Relaxed structures: Ga3N2As

One point defect at a time was put into Ga3N2As: N vacancy (site 3 of 4); As vacancy (site 1 of 2). The perfect cell has 36 atoms. Its lattice was held, and the atoms relaxed.

Ga3N2As (P3m1), relaxed in r2SCAN:
{"group": "P3m1", "cell": {"a": 3.44, "c": 17.171}, "sites": [["As", "1a", 0, 0, 0.0249], ["As", "1b", "1/3", "2/3", 0.2315], ["Ga", "1a", 0, 0, 0.164], ["Ga", "1a", 0, 0, 0.5205], ["Ga", "1a", 0, 0, 0.8113], ["Ga", "1b", "1/3", "2/3", 0.3755], ["Ga", "1b", "1/3", "2/3", 0.6657], ["Ga", "1b", "1/3", "2/3", 0.9569], ["N", "1a", 0, 0, 0.4061], ["N", "1a", 0, 0, 0.6978], ["N", "1b", "1/3", "2/3", 0.5517], ["N", "1b", "1/3", "2/3", 0.844]]}

A neutral N vacancy (site 3 of 4) in Ga3N2As (P3m1), 36-atom cell, relaxed in r2SCAN:
{"group": "P31m", "cell": {"a": 5.959, "c": 17.171}, "sites": [["As", "1a", 0, 0, 0.9755], ["As", "2b", "1/3", "2/3", 0.9748], ["As", "3c", 0, 0.6681, 0.7657], ["Ga", "1a", 0, 0, 0.1892], ["Ga", "1a", 0, 0, 0.4941], ["Ga", "1a", 0, 0, 0.836], ["Ga", "2b", "1/3", "2/3", 0.1902], ["Ga", "2b", "1/3", "2/3", 0.4788], ["Ga", "2b", "1/3", "2/3", 0.8344], ["Ga", "3c", 0, 0.6559, 0.6195], ["Ga", "3c", 0, 0.6653, 0.0439], ["Ga", "3c", 0, 0.6705, 0.3359], ["N", "1a", 0, 0, 0.302], ["N", "2b", "1/3", "2/3", 0.3033], ["N", "2b", "1/3", "2/3", 0.5929], ["N", "3c", 0, 0.6666, 0.1567], ["N", "3c", 0, 0.6668, 0.4491]]}

A neutral N vacancy (site 3 of 4) in Ga3N2As (P3m1), 36-atom cell, relaxed in PBEsol:
{"group": "P31m", "cell": {"a": 5.91, "c": 17.354}, "sites": [["As", "1a", 0, 0, 0.9755], ["As", "2b", "1/3", "2/3", 0.9751], ["As", "3c", 0, 0.6682, 0.7637], ["Ga", "1a", 0, 0, 0.1906], ["Ga", "1a", 0, 0, 0.4903], ["Ga", "1a", 0, 0, 0.837], ["Ga", "2b", "1/3", "2/3", 0.1912], ["Ga", "2b", "1/3", "2/3", 0.4791], ["Ga", "2b", "1/3", "2/3", 0.8355], ["Ga", "3c", 0, 0.665, 0.6171], ["Ga", "3c", 0, 0.6651, 0.0464], ["Ga", "3c", 0, 0.6697, 0.336], ["N", "1a", 0, 0, 0.3024], ["N", "2b", "1/3", "2/3", 0.3035], ["N", "2b", "1/3", "2/3", 0.5922], ["N", "3c", 0, 0.667, 0.1579], ["N", "3c", 0, 0.6675, 0.4484]]}

A neutral As vacancy (site 1 of 2) in Ga3N2As (P3m1), 36-atom cell, relaxed in r2SCAN:
{"group": "P31m", "cell": {"a": 5.959, "c": 17.171}, "sites": [["As", "2b", "1/3", "2/3", 0.9765], ["As", "3c", 0, 0.7036, 0.7703], ["Ga", "1a", 0, 0, 0.1902], ["Ga", "1a", 0, 0, 0.478], ["Ga", "1a", 0, 0, 0.8749], ["Ga", "2b", "1/3", "2/3", 0.1845], ["Ga", "2b", "1/3", "2/3", 0.4791], ["Ga", "2b", "1/3", "2/3", 0.8321], ["Ga", "3c", 0, 0.6646, 0.3327], ["Ga", "3c", 0, 0.6673, 0.6254], ["Ga", "3c", 0, 0.7323, 0.0393], ["N", "1a", 0, 0, 0.3031], ["N", "1a", 0, 0, 0.5922], ["N", "2b", "1/3", "2/3", 0.2994], ["N", "2b", "1/3", "2/3", 0.5939], ["N", "3c", 0, 0.6653, 0.447], ["N", "3c", 0, 0.6704, 0.1538]]}

A neutral As vacancy (site 1 of 2) in Ga3N2As (P3m1), 36-atom cell, relaxed in PBEsol:
{"group": "P31m", "cell": {"a": 5.91, "c": 17.354}, "sites": [["As", "2b", "1/3", "2/3", 0.9753], ["As", "3c", 0, 0.7168, 0.7694], ["Ga", "1a", 0, 0, 0.1904], ["Ga", "1a", 0, 0, 0.4776], ["Ga", "1a", 0, 0, 0.8872], ["Ga", "2b", "1/3", "2/3", 0.1847], ["Ga", "2b", "1/3", "2/3", 0.4788], ["Ga", "2b", "1/3", "2/3", 0.8316], ["Ga", "3c", 0, 0.6645, 0.3326], ["Ga", "3c", 0, 0.6675, 0.6248], ["Ga", "3c", 0, 0.7333, 0.0401], ["N", "1a", 0, 0, 0.3026], ["N", "1a", 0, 0, 0.5911], ["N", "2b", "1/3", "2/3", 0.299], ["N", "2b", "1/3", "2/3", 0.5932], ["N", "3c", 0, 0.6652, 0.4463], ["N", "3c", 0, 0.6699, 0.1538]]}
